Relaxed structures: PdAu5

In PdAu5, a fraction x of the Pd atoms was replaced by Cu. Every composition used one cell of 12 atoms with 2 of these sites, and the atoms and the lattice relaxed.

PdAu5 (P2/m), relaxed in PBEsol (Quantum ESPRESSO) (doubtful: the k-mesh, or the interpolation on it, may be too coarse):
{"group": "P2/m", "cell": {"a": 4.08, "b": 4.006, "c": 6.387, "beta": 108.36}, "sites": [["Au", "1e", 0.5, 0.5, 0], ["Au", "2m", 0.3349, 0, 0.6696], ["Au", "2n", 0.1647, 0.5, 0.3297], ["Pd", "1a", 0, 0, 0]]}

CuPdAu10 (C2/m), relaxed in PBEsol (Quantum ESPRESSO) (doubtful: the k-mesh, or the interpolation on it, may be too coarse):
{"group": "C2/m", "cell": {"a": 7.99, "b": 7.946, "c": 6.472, "beta": 107.58}, "sites": [["Au", "4e", 0.25, 0.25, 0], ["Au", "4i", 0.167, 0, 0.6733], ["Au", "4i", 0.1694, 0.5, 0.6721], ["Au", "8j", 0.0817, 0.2481, 0.3276], ["Cu", "2a", 0, 0, 0], ["Pd", "2b", 0, 0.5, 0]]}

CuAu5 (P2/m), relaxed in PBEsol (Quantum ESPRESSO) (doubtful: the k-mesh, or the interpolation on it, may be too coarse):
{"group": "P2/m", "cell": {"a": 3.984, "b": 4.054, "c": 6.303, "beta": 108.31}, "sites": [["Au", "1e", 0.5, 0.5, 0], ["Au", "2m", 0.3388, 0, 0.6776], ["Au", "2n", 0.1633, 0.5, 0.3269], ["Cu", "1a", 0, 0, 0]]}
